Computed properties of CrMnSe4 (P2/m)

The starting structure is a calculated one from the Alexandria database (agm002265832).

Structure relaxed by r2SCAN+rVV10 in our DFT code. Also run on that structure: the hybrid HSE06 (our DFT code) and the hybrid HISS (our DFT code). Relaxed separately: rVV10 (our DFT code).

Computing times, on virtual CPUs of a shared AMD EPYC server
Method | k-points | One run
r2SCAN+rVV10 (our DFT code) | 7×11×7 | 1.8 min on 2 CPUs
r2SCAN+rVV10 (VASP) | 7×11×7 | not given
rVV10 (our DFT code) | 7×11×7 | 2.1 min on 1 CPU
r2SCAN (our DFT code) | 7×11×7 | 85 s on 2 CPUs
HSE06 (our DFT code) | 7×10×7 | 79 s on 16 CPUs
HISS (our DFT code) | 7×10×7 | 84 s on 16 CPUs
PBEsol+DMFT (w2dynamics) | 10×6×6 | not given
One run is the wall time to compute the 6-atom cell from scratch, at fixed geometry with those k-points, plus any analysis of its bands, orbitals and charges, which differs between methods. DMFT's k-points and times are for primitive cells, which can have fewer atoms, and one run covers its bands and all the iterations of its loop.

r2SCAN+rVV10 tends to overstate a metal's moments. The formation energy's elemental references include antiferromagnetic fcc Mn. HSE06 tends to make a metal's bands too wide and its moments too large, so a GGA is often nearer to measurement. HISS tends to make a metal's bands too wide and its moments too large, so a GGA is often nearer to measurement. HISS is a doubly range-separated hybrid on PBE, with exact exchange only at middle range. The density of states is a broadened average over interpolated bands, and can be 20% or more from the value at the Fermi level itself. Bulk CrMnSe4 was computed with parallel spins. At its relaxed geometry under rVV10, the lower of two antiparallel starts ends about 25 meV per magnetic atom higher, and no other order was tried.

data_CrMnSe4
_symmetry_space_group_name_H-M 'P2/m'
_symmetry_Int_Tables_number 10
_cell_length_a 5.642
_cell_length_b 3.553
_cell_length_c 6.141
_cell_angle_alpha 90
_cell_angle_beta 90.2
_cell_angle_gamma 90
loop_
_atom_site_label
_atom_site_fract_x
_atom_site_fract_y
_atom_site_fract_z
Cr1 0 0.5 0.5
Mn1 0 0 0
Se1 0.2512 0 0.3329
Se2 0.7531 0.5 0.1636

Property | r2SCAN+rVV10 | HSE06 | rVV10 | HISS
Formation energy (eV/atom) | −0.700 | n/a | −0.442 | n/a
Spin moment per atom (μB) | 0.89 | 0.88 | 0.87 | 0.86
Volume per atom (Å³) | 20.52 | n/a | 21.01 | n/a
Bulk modulus (GPa) | n/a | n/a | 46 | n/a
Density of states at E_F (states/eV per atom) | 0.33 | 0.24 | 0.38 | 0.22
Shear modulus (GPa) | n/a | n/a | 21 | n/a

It has no band gap in r2SCAN+rVV10, and the states at the Fermi level are mainly Se p. It has none in HSE06 or HISS either. Dynamical mean-field theory (PBEsol+DMFT in w2dynamics; U = 4.5 eV and J = 0.7 eV on Cr d; U = 6 eV and J = 0.76 eV on Mn d; a static U of 3 eV on Se p) describes the paramagnet at 600 K. Such results depend on U and J, and some true Mott insulators stay metals. The paramagnet is a bad metal, in which d electrons of Cr and Mn scatter too strongly to form quasiparticles, so it has no mass enhancement. It has unscreened d moments of up to 3.1 μB.

At 0 K, rVV10 finds no imaginary vibration at the zone centre.